Computed properties of SrMgAlNbO6 (F-43m)

SrMgAlNbO6 was modelled from Sr2AlNbO6 (Fm-3m) by replacing 50% of the Sr by Mg in an ordered pattern.

How was it computed?
HSE06: hybrid DFT (VASP), gave the structure
G0W0@HSE06: many-body GW (VASP), at the HSE06 geometry
r2SCAN: meta-GGA DFT (VASP), relaxed for itself

Computing times, on virtual CPUs of a shared Intel Xeon server
Method | k-points | One run
HSE06 (VASP) | 3×3×3 | 8.4 min on 2 CPUs
r2SCAN (VASP) | 6×6×6 | 91 s on 1 CPU
mBJ (VASP) | 6×6×6 | 6.9 min on 1 CPU
HLE17 (VASP) | 6×6×6 | 2 min on 1 CPU
DD-RSH-CAM (VASP) | 3×3×3 | 7.4 min on 2 CPUs
G0W0@HSE06 (VASP) | 3×3×3 | 13 min on 16 CPUs
evGW0@r2SCAN (VASP) | 3×3×3 | 8.2 min on 16 CPUs
G0W0+BSE (VASP) | 6×6×6 | 11 min on 16 CPUs
One run is the wall time to compute the 10-atom cell from scratch, at fixed geometry with those k-points, plus any analysis of its bands, orbitals and charges, which differs between methods. One run of DD-RSH-CAM (VASP) leaves out the run for its permittivity. Semilocal runs correct the energies, forces and stresses of HSE06 (VASP) for a coarse k-mesh, and a single run's time leaves them out. The time of a method with +BSE in its name includes its semilocal bands and screening, but not the run whose gap it borrows.

A machine-learned potential finds that this structure, once disturbed, distorts and gains at least 129 meV per atom. The G0W0@HSE06 gap is rough, as its basis and k-mesh aren't fully converged. Optical values are for the mean permittivity over polarisations, from direct transitions, broadened by 0.1 eV or more, and lack excitons, local fields and phonons. They have a k-mesh of their own (14×14×14), which can leave them a few per cent off. For G0W0@HSE06 they come from the transitions of r2SCAN, all moved by the difference between the direct gaps, which can jump by a few tenths of an eV where that gap changes its k-point or its bands. For HSE06 they come from its own bands, often on a coarser mesh. The onset of absorption is not the band gap. In tests on known crystals, it was typically 23% too low in PBEsol and 8% too low in r2SCAN, but 9% too high with the hybrid HSE06. The HSE06 k-mesh is coarse, which can put its gap about 0.05 eV off.

Where are the atoms?
The crystal is cubic (F-43m). Its primitive cell in extended XYZ format, in Å:
10
Lattice="0 3.8302 3.8302 3.8302 0 3.8302 3.8302 3.8302 0" pbc="T T T"
O 1.877 3.83 3.83
O 5.783 3.83 3.83
O 3.83 1.877 3.83
O 3.83 5.783 3.83
O 3.83 3.83 1.877
O 3.83 3.83 5.783
Al 0 0 0
Mg 1.915 1.915 1.915
Sr 5.745 5.745 5.745
Nb 3.83 3.83 3.83

What does the calculation predict?
Band gap (eV): HSE06 gives 3.49, G0W0@HSE06 gives 4.02, r2SCAN gives 2.77
Formation energy (eV/atom): HSE06 gives −2.826, r2SCAN gives −3.003
Volume per atom (Å³): HSE06 gives 11.24, r2SCAN gives 11.32
Onset of strong absorption (10 per μm), in eV: HSE06 gives 5.25, G0W0@HSE06 gives 5.32, r2SCAN gives 4.21

In HSE06 the gap is direct; the valence edge is mainly O p; the conduction edge is mainly Mg s and O s. The self-consistent evGW0@r2SCAN in the program VASP gives a band gap of 3.62 eV. Excitons were added by the Bethe-Salpeter equation (G0W0+BSE, in VASP), on r2SCAN bands moved rigidly to the gap of G0W0@HSE06. The equation's k-mesh and limited bands can put its refractive index 5% off, or 10% near the absorption edge. Too narrow a borrowed gap puts the excitons too low by as much, and an index too high. In G0W0+BSE, the mean refractive index at 589 nm is 2.12.

What is known of its stability?
At 0 K, PBEsol in the program VASP finds it unstable, with imaginary vibration at the zone centre (down to 248i cm⁻¹).